Crystal record: ZrSiGe2 (Pm)

ZrSiGe2 was derived from SnSiGe2 (Pm; itself made from SiGe by substitution) by replacing Sn by Zr.

PBEsol: plane-wave DFT (GPAW), gave the structure
PET-OMat-S: machine-learned potential, relaxed for itself
LAK: meta-GGA DFT (VASP), at the PBEsol geometry

Computing times, on virtual CPUs of a shared server
Method | k-points | One run
PBEsol (GPAW) | 5×8×3 | 2.7 min on 4 CPUs
LAK (VASP) | 5×8×3 | not given
PET-OMat-S | n/a | under 1 s on 1 CPU
One run is the wall time to compute the 12-atom cell from scratch, at fixed geometry with those k-points, plus any analysis of its bands, orbitals and charges, which differs between methods.

An atom moved by 1.1 Å as the cell relaxed, so its bonds may not be those that it was built with. The cell's proportions changed by 74% as it relaxed. The density of states is a broadened average over interpolated bands, and can be 20% or more from the value at the Fermi level itself.

Monoclinic, Pm (No. 6), with a = 7.218 Å, b = 3.749 Å, c = 8.451 Å, β = 103.0°
Si 1a (0.068, 0, 0.025), 1b (0.460, 1/2, 0.798), 1b (0.766, 1/2, 0.253)
Ge 1a (0.016, 0, 0.296), 1b (0.018, 1/2, 0.835), 1a (0.335, 0, 0.618), 1b (0.342, 1/2, 0.049), 1a (0.659, 0, 0.057), 1b (0.645, 1/2, 0.493)
Zr 1b (0.056, 1/2, 0.530), 1a (0.403, 0, 0.303), 1a (0.733, 0, 0.742)

Property | Method and value
Formation energy (eV/atom) | PBEsol gives −0.256, PET-OMat-S gives −0.180
Volume per atom (Å³) | PBEsol gives 18.57, PET-OMat-S gives 19.28
Bulk modulus (GPa) | PET-OMat-S gives 88
Density of states within 0.4 eV of E_F (states/eV per atom) | PBEsol gives 0.33, LAK gives 0.29

It has no band gap in PBEsol.

At 0 K, PET-OMat-S finds no imaginary vibration in a supercell of 24 atoms.